Relaxed structures: HfRuCoAl

In HfRuCoAl, a fraction x of the Hf atoms was replaced by Zr. Every composition used one cell of 12 atoms with 3 of these sites, and the atoms and the lattice relaxed.

HfRuCoAl (Imm2), relaxed in r2SCAN (our DFT code):
{"group": "Imm2", "cell": {"a": 4.322, "b": 4.323, "c": 6.112}, "sites": [["Al", "2a", 0, 0, 0.5], ["Co", "2b", 0, 0.5, 0.75], ["Hf", "2a", 0, 0, 0], ["Ru", "2b", 0, 0.5, 0.25]]}

HfRuCoAl (Imm2), relaxed in PBEsol (our DFT code):
{"group": "Imm2", "cell": {"a": 4.304, "b": 4.306, "c": 6.086}, "sites": [["Al", "2a", 0, 0, 0.5], ["Co", "2b", 0, 0.5, 0.75], ["Hf", "2a", 0, 0, 0], ["Ru", "2b", 0, 0.5, 0.25]]}

HfRuCoAl (Imm2), relaxed in vdW-DF3-opt1 (Quantum ESPRESSO):
{"group": "Imm2", "cell": {"a": 4.305, "b": 4.307, "c": 6.087}, "sites": [["Al", "2a", 0, 0, 0.5], ["Co", "2b", 0, 0.5, 0.75], ["Hf", "2a", 0, 0, 0], ["Ru", "2b", 0, 0.5, 0.25]]}

HfRuCoAl (Imm2), relaxed in r2SCAN+rVV10 (our DFT code):
{"group": "Imm2", "cell": {"a": 4.31, "b": 4.312, "c": 6.096}, "sites": [["Al", "2a", 0, 0, 0.5], ["Co", "2b", 0, 0.5, 0.75], ["Hf", "2a", 0, 0, 0], ["Ru", "2b", 0, 0.5, 0.25]]}

HfRuCoAl (started in Imm2), relaxed in HSE06 (our DFT code):
{"group": "F-43m", "cell": {"a": 6.105}, "sites": [["Al", "4a", 0, 0, 0], ["Co", "4c", 0.25, 0.25, 0.25], ["Hf", "4b", 0, 0, 0.5], ["Ru", "4d", 0.25, 0.25, 0.75]]}

HfRuCoAl (started in Imm2), relaxed in HISS (our DFT code):
{"group": "F-43m", "cell": {"a": 6.084}, "sites": [["Al", "4d", 0.25, 0.25, 0.75], ["Co", "4b", 0, 0, 0.5], ["Hf", "4c", 0.25, 0.25, 0.25], ["Ru", "4a", 0, 0, 0]]}

Hf2ZrRu3Co3Al3 (Imm2), relaxed in PBEsol (our DFT code):
{"group": "Imm2", "cell": {"a": 4.311, "b": 12.938, "c": 6.095}, "sites": [["Al", "2a", 0, 0, 0.4998], ["Al", "4d", 0, 0.3329, 0.5001], ["Co", "2b", 0, 0.5, 0.2487], ["Co", "4d", 0, 0.1671, 0.2506], ["Hf", "4d", 0, 0.3333, 0.0001], ["Ru", "2b", 0, 0.5, 0.751], ["Ru", "4d", 0, 0.167, 0.7496], ["Zr", "2a", 0, 0, 0.9999]]}

Hf2ZrRu3Co3Al3 (Imm2), relaxed in vdW-DF3-opt1 (Quantum ESPRESSO):
{"group": "Imm2", "cell": {"a": 4.314, "b": 12.947, "c": 6.1}, "sites": [["Al", "2a", 0, 0, 0.5001], ["Al", "4d", 0, 0.333, 0.4999], ["Co", "2b", 0, 0.5, 0.7518], ["Co", "4d", 0, 0.1673, 0.7492], ["Hf", "4d", 0, 0.3332, 0.9999], ["Ru", "2b", 0, 0.5, 0.2485], ["Ru", "4d", 0, 0.1672, 0.2507], ["Zr", "2a", 0, 0, 0.0001]]}

Hf2ZrRu3Co3Al3 (Imm2), relaxed in r2SCAN+rVV10 (our DFT code):
{"group": "Imm2", "cell": {"a": 4.319, "b": 12.962, "c": 6.108}, "sites": [["Al", "2a", 0, 0, 0.5002], ["Al", "4d", 0, 0.3327, 0.4999], ["Co", "2b", 0, 0.5, 0.7516], ["Co", "4d", 0, 0.1672, 0.7493], ["Hf", "4d", 0, 0.3333, 0.9999], ["Ru", "2b", 0, 0.5, 0.2488], ["Ru", "4d", 0, 0.1671, 0.2506], ["Zr", "2a", 0, 0, 0.0002]]}

Hf2ZrRu3Co3Al3 (Imm2), relaxed in HSE06 (our DFT code):
{"group": "Imm2", "cell": {"a": 4.322, "b": 12.969, "c": 6.113}, "sites": [["Al", "2a", 0, 0, 0.5002], ["Al", "4d", 0, 0.3329, 0.4999], ["Co", "2b", 0, 0.5, 0.751], ["Co", "4d", 0, 0.167, 0.7495], ["Hf", "4d", 0, 0.3333, 0.9999], ["Ru", "2b", 0, 0.5, 0.2493], ["Ru", "4d", 0, 0.1669, 0.2503], ["Zr", "2a", 0, 0, 0.0001]]}

Hf2ZrRu3Co3Al3 (Imm2), relaxed in HISS (our DFT code):
{"group": "Imm2", "cell": {"a": 4.308, "b": 12.927, "c": 6.093}, "sites": [["Al", "2a", 0, 0, 0.4998], ["Al", "4d", 0, 0.3329, 0.5001], ["Co", "2b", 0, 0.5, 0.2489], ["Co", "4d", 0, 0.1671, 0.2505], ["Hf", "4d", 0, 0.3333, 0.0001], ["Ru", "2b", 0, 0.5, 0.7508], ["Ru", "4d", 0, 0.167, 0.7496], ["Zr", "2a", 0, 0, 0.9999]]}

HfZr2Ru3Co3Al3 (Imm2), relaxed in PBEsol (our DFT code):
{"group": "Imm2", "cell": {"a": 4.317, "b": 12.957, "c": 6.104}, "sites": [["Al", "2b", 0, 0.5, 0.4998], ["Al", "4d", 0, 0.1662, 0.5001], ["Co", "2a", 0, 0, 0.7488], ["Co", "4d", 0, 0.3338, 0.7507], ["Hf", "2b", 0, 0.5, 0.9999], ["Ru", "2a", 0, 0, 0.2509], ["Ru", "4d", 0, 0.3337, 0.2495], ["Zr", "4d", 0, 0.1666, 0.0001]]}

HfZr2Ru3Co3Al3 (Imm2), relaxed in r2SCAN+rVV10 (our DFT code):
{"group": "Imm2", "cell": {"a": 4.327, "b": 12.988, "c": 6.121}, "sites": [["Al", "2a", 0, 0, 0.5002], ["Al", "4d", 0, 0.334, 0.4999], ["Co", "2b", 0, 0.5, 0.2516], ["Co", "4d", 0, 0.1661, 0.2492], ["Hf", "2a", 0, 0, 0.0002], ["Ru", "2b", 0, 0.5, 0.7488], ["Ru", "4d", 0, 0.1662, 0.7506], ["Zr", "4d", 0, 0.3333, 0.9999]]}

HfZr2Ru3Co3Al3 (Imm2), relaxed in HSE06 (our DFT code):
{"group": "Imm2", "cell": {"a": 4.328, "b": 12.986, "c": 6.121}, "sites": [["Al", "2a", 0, 0, 0.5003], ["Al", "4d", 0, 0.3337, 0.4999], ["Co", "2b", 0, 0.5, 0.251], ["Co", "4d", 0, 0.1663, 0.2495], ["Hf", "2a", 0, 0, 0.0001], ["Ru", "2b", 0, 0.5, 0.7493], ["Ru", "4d", 0, 0.1664, 0.7504], ["Zr", "4d", 0, 0.3333, 0.9999]]}

HfZr2Ru3Co3Al3 (Imm2), relaxed in HISS (our DFT code):
{"group": "Imm2", "cell": {"a": 4.314, "b": 12.946, "c": 6.102}, "sites": [["Al", "2b", 0, 0.5, 0.4997], ["Al", "4d", 0, 0.1662, 0.5001], ["Co", "2a", 0, 0, 0.7489], ["Co", "4d", 0, 0.3337, 0.7506], ["Hf", "2b", 0, 0.5, 0.9999], ["Ru", "2a", 0, 0, 0.2508], ["Ru", "4d", 0, 0.3337, 0.2496], ["Zr", "4d", 0, 0.1667, 0.0001]]}

ZrRuCoAl (Imm2), relaxed in r2SCAN (our DFT code):
{"group": "Imm2", "cell": {"a": 4.347, "b": 4.349, "c": 6.148}, "sites": [["Al", "2a", 0, 0, 0.5], ["Co", "2b", 0, 0.5, 0.75], ["Ru", "2b", 0, 0.5, 0.25], ["Zr", "2a", 0, 0, 0]]}

ZrRuCoAl (Imm2), relaxed in PBEsol (our DFT code):
{"group": "Imm2", "cell": {"a": 4.324, "b": 4.325, "c": 6.113}, "sites": [["Al", "2a", 0, 0, 0.5], ["Co", "2b", 0, 0.5, 0.75], ["Ru", "2b", 0, 0.5, 0.25], ["Zr", "2a", 0, 0, 0]]}

ZrRuCoAl (Imm2), relaxed in vdW-DF3-opt1 (Quantum ESPRESSO):
{"group": "Imm2", "cell": {"a": 4.332, "b": 4.333, "c": 6.124}, "sites": [["Al", "2a", 0, 0, 0.5], ["Co", "2b", 0, 0.5, 0.75], ["Ru", "2b", 0, 0.5, 0.25], ["Zr", "2a", 0, 0, 0]]}

ZrRuCoAl (Imm2), relaxed in r2SCAN+rVV10 (our DFT code):
{"group": "Imm2", "cell": {"a": 4.336, "b": 4.338, "c": 6.133}, "sites": [["Al", "2a", 0, 0, 0.5], ["Co", "2b", 0, 0.5, 0.25], ["Ru", "2b", 0, 0.5, 0.75], ["Zr", "2a", 0, 0, 0]]}

ZrRuCoAl (Imm2), relaxed in HSE06 (our DFT code):
{"group": "Imm2", "cell": {"a": 4.333, "b": 4.334, "c": 6.129}, "sites": [["Al", "2a", 0, 0, 0.5], ["Co", "2b", 0, 0.5, 0.75], ["Ru", "2b", 0, 0.5, 0.25], ["Zr", "2a", 0, 0, 0]]}

ZrRuCoAl (Imm2), relaxed in HISS (our DFT code):
{"group": "Imm2", "cell": {"a": 4.321, "b": 4.322, "c": 6.111}, "sites": [["Al", "2a", 0, 0, 0.5], ["Co", "2b", 0, 0.5, 0.75], ["Ru", "2b", 0, 0.5, 0.25], ["Zr", "2a", 0, 0, 0]]}
